Mo2V2S7Se (Pm)

The starting structure is that of MoS2 (P6_3/mmc), with 1/2 of the Mo replaced by V and 1/8 of the S replaced by Se in one ordered arrangement.

Method
The geometry is from PBE+D3(BJ) (VASP, 500 eV cutoff) under symmetry constraints. Single-point runs followed with r2SCAN+rVV10 (VASP) and LDA (GPAW).

Computing times, on virtual CPUs of a shared server
Method | k-points | One run
PBE+D3(BJ) (VASP) | 5×9×3 | not given
LDA (GPAW) | 5×9×3 | 4.8 min on 8 CPUs
r2SCAN+rVV10 (VASP) | 5×9×3 | not given
One run is the wall time to compute the 12-atom cell from scratch, at fixed geometry with those k-points, plus any analysis of its bands, orbitals and charges, which differs between methods.

The density of states is a broadened average over interpolated bands, and can be 20% or more from the value at the Fermi level itself. The formation energy's elemental references include the S8 molecule. Bulk Mo2V2S7Se was computed with parallel spins. At its relaxed geometry under PBE+D3(BJ), one antiparallel start ends about 25 meV per magnetic atom higher, and no other order was tried. The k-mesh alone can make changes of about 3% in the density of states, so its trend here is hardly resolved.

Structure
The crystal is monoclinic (Pm). Its primitive cell in POSCAR format:
Mo2V2S7Se
1.0
-0.0015 0 -5.4717
0 -3.1609 0
-11.8967 0 0
S V Se Mo
7 2 1 2
Direct
0.8333 0.5 0.6244
0.1664 0.5 0.3835
0.8326 0.5 0.8725
0.3331 0 0.6244
0.6671 0 0.3858
0.3336 0 0.8721
0.6669 0 0.1232
0.1663 0.5 0.7483
0.6668 0 0.7481
0.1668 0.5 0.1089
0.831 0.5 0.2543
0.336 0 0.2544

Properties
Formation energy (eV/atom): PBE+D3(BJ) gives −0.957
Spin moment per atom (μB): PBE+D3(BJ) gives 0.12, r2SCAN+rVV10 gives 0.16, LDA gives 0.00
Volume per atom (Å³): PBE+D3(BJ) gives 17.15
Density of states within 0.4 eV of E_F (states/eV per atom): PBE+D3(BJ) gives 0.31, r2SCAN+rVV10 gives 0.18, LDA gives 0.42

It has no band gap in PBE+D3(BJ), and the states at the Fermi level are mainly V d.